Relaxed structures: Ga4B2As3Sb3

In Ga4B2As3Sb3, every Ga atom was replaced by Al or In. Each began in the structure of Ga4B2As3Sb3, and the atoms and the lattice relaxed within its symmetry.

Ga4B2As3Sb3 (P3m1), relaxed in PBEsol (our DFT code):
{"group": "P3m1", "cell": {"a": 3.964, "c": 19.714}, "sites": [["As", "1a", 0, 0, 0.1097], ["As", "1c", "2/3", "1/3", 0.4648], ["As", "1c", "2/3", "1/3", 0.9753], ["B", "1a", 0, 0, 0.0051], ["B", "1a", 0, 0, 0.4939], ["Ga", "1b", "1/3", "2/3", 0.1526], ["Ga", "1b", "1/3", "2/3", 0.6645], ["Ga", "1c", "2/3", "1/3", 0.3415], ["Ga", "1c", "2/3", "1/3", 0.8522], ["Sb", "1a", 0, 0, 0.6087], ["Sb", "1b", "1/3", "2/3", 0.2856], ["Sb", "1b", "1/3", "2/3", 0.796]]}

Ga4B2As3Sb3 (P3m1), relaxed in r2SCAN+SOC (our DFT code):
{"group": "P3m1", "cell": {"a": 3.992, "c": 19.721}, "sites": [["As", "1a", 0, 0, 0.1104], ["As", "1c", "2/3", "1/3", 0.464], ["As", "1c", "2/3", "1/3", 0.9741], ["B", "1a", 0, 0, 0.0056], ["B", "1a", 0, 0, 0.4949], ["Ga", "1b", "1/3", "2/3", 0.1528], ["Ga", "1b", "1/3", "2/3", 0.6642], ["Ga", "1c", "2/3", "1/3", 0.3406], ["Ga", "1c", "2/3", "1/3", 0.8508], ["Sb", "1a", 0, 0, 0.61], ["Sb", "1b", "1/3", "2/3", 0.2862], ["Sb", "1b", "1/3", "2/3", 0.7963]]}

Al4B2As3Sb3 (P3m1), relaxed in r2SCAN (our DFT code) (doubtful: two programs disagree under PBEsol):
{"group": "P3m1", "cell": {"a": 4.004, "c": 19.945}, "sites": [["Al", "1b", "1/3", "2/3", 0.1526], ["Al", "1b", "1/3", "2/3", 0.6642], ["Al", "1c", "2/3", "1/3", 0.3406], ["Al", "1c", "2/3", "1/3", 0.8517], ["As", "1a", 0, 0, 0.1107], ["As", "1c", "2/3", "1/3", 0.4637], ["As", "1c", "2/3", "1/3", 0.9747], ["B", "1a", 0, 0, 0.0067], ["B", "1a", 0, 0, 0.495], ["Sb", "1a", 0, 0, 0.6089], ["Sb", "1b", "1/3", "2/3", 0.2851], ["Sb", "1b", "1/3", "2/3", 0.7961]]}

Al4B2As3Sb3 (P3m1), relaxed in PBEsol (our DFT code) (doubtful: two programs disagree under PBEsol):
{"group": "P3m1", "cell": {"a": 3.972, "c": 19.968}, "sites": [["Al", "1b", "1/3", "2/3", 0.1526], ["Al", "1b", "1/3", "2/3", 0.6645], ["Al", "1c", "2/3", "1/3", 0.3416], ["Al", "1c", "2/3", "1/3", 0.8529], ["As", "1a", 0, 0, 0.1098], ["As", "1c", "2/3", "1/3", 0.4646], ["As", "1c", "2/3", "1/3", 0.9757], ["B", "1a", 0, 0, 0.0062], ["B", "1a", 0, 0, 0.4942], ["Sb", "1a", 0, 0, 0.6076], ["Sb", "1b", "1/3", "2/3", 0.2846], ["Sb", "1b", "1/3", "2/3", 0.7957]]}

Al4B2As3Sb3 (P3m1), relaxed in r2SCAN+SOC (our DFT code):
{"group": "P3m1", "cell": {"a": 4.004, "c": 19.947}, "sites": [["Al", "1b", "1/3", "2/3", 0.1525], ["Al", "1b", "1/3", "2/3", 0.6642], ["Al", "1c", "2/3", "1/3", 0.3407], ["Al", "1c", "2/3", "1/3", 0.8517], ["As", "1a", 0, 0, 0.1106], ["As", "1c", "2/3", "1/3", 0.4638], ["As", "1c", "2/3", "1/3", 0.9747], ["B", "1a", 0, 0, 0.0066], ["B", "1a", 0, 0, 0.4951], ["Sb", "1a", 0, 0, 0.6089], ["Sb", "1b", "1/3", "2/3", 0.2851], ["Sb", "1b", "1/3", "2/3", 0.796]]}

Al4B2As3Sb3 (P3m1), relaxed in TM (VASP):
{"group": "P3m1", "cell": {"a": 3.959, "c": 19.961}, "sites": [["Al", "1b", "1/3", "2/3", 0.1524], ["Al", "1b", "1/3", "2/3", 0.6647], ["Al", "1c", "2/3", "1/3", 0.3419], ["Al", "1c", "2/3", "1/3", 0.8535], ["As", "1a", 0, 0, 0.11], ["As", "1c", "2/3", "1/3", 0.4644], ["As", "1c", "2/3", "1/3", 0.9759], ["B", "1a", 0, 0, 0.0061], ["B", "1a", 0, 0, 0.4938], ["Sb", "1a", 0, 0, 0.6073], ["Sb", "1b", "1/3", "2/3", 0.2843], ["Sb", "1b", "1/3", "2/3", 0.7957]]}

In4B2As3Sb3 (P3m1), unstable to distortion according to a learned potential, relaxed in PBEsol (our DFT code) (doubtful: two programs disagree under PBEsol):
{"group": "P3m1", "cell": {"a": 4.142, "c": 21.069}, "sites": [["As", "1a", 0, 0, 0.1033], ["As", "1c", "2/3", "1/3", 0.4701], ["As", "1c", "2/3", "1/3", 0.9805], ["B", "1a", 0, 0, 0.0059], ["B", "1a", 0, 0, 0.4945], ["In", "1b", "1/3", "2/3", 0.1504], ["In", "1b", "1/3", "2/3", 0.6632], ["In", "1c", "2/3", "1/3", 0.3462], ["In", "1c", "2/3", "1/3", 0.857], ["Sb", "1a", 0, 0, 0.6017], ["Sb", "1b", "1/3", "2/3", 0.2829], ["Sb", "1b", "1/3", "2/3", 0.7941]]}

In4B2As3Sb3 (P3m1), unstable to distortion according to a learned potential, relaxed in r2SCAN+SOC (our DFT code):
{"group": "P3m1", "cell": {"a": 4.196, "c": 21.023}, "sites": [["As", "1a", 0, 0, 0.1045], ["As", "1c", "2/3", "1/3", 0.469], ["As", "1c", "2/3", "1/3", 0.9797], ["B", "1a", 0, 0, 0.0067], ["B", "1a", 0, 0, 0.4952], ["In", "1b", "1/3", "2/3", 0.1504], ["In", "1b", "1/3", "2/3", 0.6629], ["In", "1c", "2/3", "1/3", 0.3445], ["In", "1c", "2/3", "1/3", 0.8556], ["Sb", "1a", 0, 0, 0.603], ["Sb", "1b", "1/3", "2/3", 0.2837], ["Sb", "1b", "1/3", "2/3", 0.7946]]}

In4B2As3Sb3 (P3m1), unstable to distortion according to a learned potential, relaxed in TM (VASP):
{"group": "P3m1", "cell": {"a": 4.116, "c": 21.142}, "sites": [["As", "1a", 0, 0, 0.1029], ["As", "1c", "2/3", "1/3", 0.4703], ["As", "1c", "2/3", "1/3", 0.9809], ["B", "1a", 0, 0, 0.0056], ["B", "1a", 0, 0, 0.4939], ["In", "1b", "1/3", "2/3", 0.1505], ["In", "1b", "1/3", "2/3", 0.6636], ["In", "1c", "2/3", "1/3", 0.3471], ["In", "1c", "2/3", "1/3", 0.858], ["Sb", "1a", 0, 0, 0.6009], ["Sb", "1b", "1/3", "2/3", 0.2824], ["Sb", "1b", "1/3", "2/3", 0.7939]]}

In4B2As3Sb3 (P3m1), held on the lattice of Ga4B2As3Sb3, relaxed in r2SCAN (our DFT code):
{"group": "P3m1", "cell": {"a": 3.994, "c": 19.703}, "sites": [["As", "1a", 0, 0, 0.1045], ["As", "1c", "2/3", "1/3", 0.4712], ["As", "1c", "2/3", "1/3", 0.9825], ["B", "1a", 0, 0, 0.0037], ["B", "1a", 0, 0, 0.4916], ["In", "1b", "1/3", "2/3", 0.1502], ["In", "1b", "1/3", "2/3", 0.6634], ["In", "1c", "2/3", "1/3", 0.3461], ["In", "1c", "2/3", "1/3", 0.8576], ["Sb", "1a", 0, 0, 0.6016], ["Sb", "1b", "1/3", "2/3", 0.283], ["Sb", "1b", "1/3", "2/3", 0.7947]]}

In4B2As3Sb3 (P3m1), held on the lattice of Ga4B2As3Sb3, relaxed in PBEsol (our DFT code):
{"group": "P3m1", "cell": {"a": 3.964, "c": 19.709}, "sites": [["As", "1a", 0, 0, 0.1033], ["As", "1c", "2/3", "1/3", 0.4729], ["As", "1c", "2/3", "1/3", 0.9843], ["B", "1a", 0, 0, 0.0024], ["B", "1a", 0, 0, 0.4897], ["In", "1b", "1/3", "2/3", 0.15], ["In", "1b", "1/3", "2/3", 0.6635], ["In", "1c", "2/3", "1/3", 0.3478], ["In", "1c", "2/3", "1/3", 0.8593], ["Sb", "1a", 0, 0, 0.5998], ["Sb", "1b", "1/3", "2/3", 0.2825], ["Sb", "1b", "1/3", "2/3", 0.7946]]}

In4B2As3Sb3 (P3m1), held on the lattice of Ga4B2As3Sb3, relaxed in r2SCAN+SOC (our DFT code):
{"group": "P3m1", "cell": {"a": 3.994, "c": 19.708}, "sites": [["As", "1a", 0, 0, 0.1045], ["As", "1c", "2/3", "1/3", 0.4712], ["As", "1c", "2/3", "1/3", 0.9826], ["B", "1a", 0, 0, 0.0037], ["B", "1a", 0, 0, 0.4913], ["In", "1b", "1/3", "2/3", 0.1502], ["In", "1b", "1/3", "2/3", 0.6634], ["In", "1c", "2/3", "1/3", 0.3462], ["In", "1c", "2/3", "1/3", 0.8577], ["Sb", "1a", 0, 0, 0.6014], ["Sb", "1b", "1/3", "2/3", 0.283], ["Sb", "1b", "1/3", "2/3", 0.7948]]}

In4B2As3Sb3 (P3m1), held on the lattice of Ga4B2As3Sb3, relaxed in TM (VASP):
{"group": "P3m1", "cell": {"a": 3.944, "c": 19.721}, "sites": [["As", "1a", 0, 0, 0.1026], ["As", "1c", "2/3", "1/3", 0.4736], ["As", "1c", "2/3", "1/3", 0.9852], ["B", "1a", 0, 0, 0.0018], ["B", "1a", 0, 0, 0.4883], ["In", "1b", "1/3", "2/3", 0.15], ["In", "1b", "1/3", "2/3", 0.6638], ["In", "1c", "2/3", "1/3", 0.3488], ["In", "1c", "2/3", "1/3", 0.8606], ["Sb", "1a", 0, 0, 0.5986], ["Sb", "1b", "1/3", "2/3", 0.2822], ["Sb", "1b", "1/3", "2/3", 0.7945]]}
